Computed properties of Si9Ge3N16 (P1)

Si9Ge3N16 was derived from Ge3N4 (P31c) by replacing 75% of the Ge by Si in an ordered pattern. The last LDA run on this cell left a force of 0.11 eV/Å, so it isn't at rest in the electronic state that this run found.

How was it computed?
The geometry is from LDA (420 eV cutoff). Values from the machine-learned potential PET-OMat-S follow a separate relaxation.

Computing times, on virtual CPUs of a shared Intel Xeon (Granite Rapids) server
Method | k-points | One run
LDA | 3×3×4 | 3.2 min on 1 CPU
PET-OMat-S | n/a | under 1 s on 1 CPU
One run is the wall time to compute the 28-atom cell from scratch, at fixed geometry with those k-points, plus any analysis of its bands, orbitals and charges, which differs between methods.

Where are the atoms?
The crystal is triclinic (P1). Its primitive cell in fractional coordinates:
a, b, c = 7.824, 7.844, 5.664 Å; α, β, γ = 89.73°, 90.04°, 119.98°
N 0.6791 0.992 0.765
N 0.0024 0.6778 0.7747
N 0.6051 0.6553 0.9999
N 0.0388 0.3903 0.9993
N 0.327 0.3151 0.275
N 0.9529 0.3453 0.5019
N 0.6964 0.0071 0.2656
N 0.9913 0.9839 0.021
N 0.3381 0.9513 0.9897
N 0.323 0.3231 0.7633
N 0.0053 0.6803 0.264
N 0.647 0.6125 0.4963
N 0.0077 0.0159 0.5247
N 0.6737 0.3458 0.1752
N 0.383 0.0401 0.5102
N 0.3306 0.6646 0.6766
Ge 0.1646 0.248 0.0238
Ge 0.5111 0.0838 0.2255
Ge 0.9156 0.7517 0.5211
Si 0.4862 0.5714 0.7274
Si 0.2592 0.171 0.5259
Si 0.0806 0.5103 0.7282
Si 0.9198 0.4322 0.2297
Si 0.8345 0.09 0.5224
Si 0.7439 0.9099 0.0196
Si 0.428 0.9131 0.7275
Si 0.5707 0.4915 0.2278
Si 0.0844 0.8264 0.0188

What is known of its stability?
At 0 K, PET-OMat-S finds no imaginary vibration in a supercell of 56 atoms.

What does the calculation predict?
Property | LDA | PET-OMat-S
Band gap (eV) | 4.06 | n/a
Formation energy (eV/atom) | −1.163 | −0.897
Volume per atom (Å³) | 10.75 | 11.17
Bulk modulus (GPa) | n/a | 202

In LDA the gap is indirect; the valence edge is mainly N p; the conduction edge is mainly N s and Ge s.